Relaxed structures: AuCu3

In AuCu3, every Cu atom was replaced by Pd, Ag or Sn. Each began in the structure of AuCu3, and the atoms and the lattice relaxed within its symmetry.

AuSn3 (Pm-3m), held on the lattice of AuCu3, relaxed in PBEsol (VASP):
{"group": "Pm-3m", "cell": {"a": 3.713}, "sites": [["Au", "1a", 0, 0, 0], ["Sn", "3c", 0, 0.5, 0.5]]}

AuSn3 (Pm-3m), held on the lattice of AuCu3, relaxed in PBE (Quantum ESPRESSO):
{"group": "Pm-3m", "cell": {"a": 3.781}, "sites": [["Au", "1a", 0, 0, 0], ["Sn", "3c", 0, 0.5, 0.5]]}
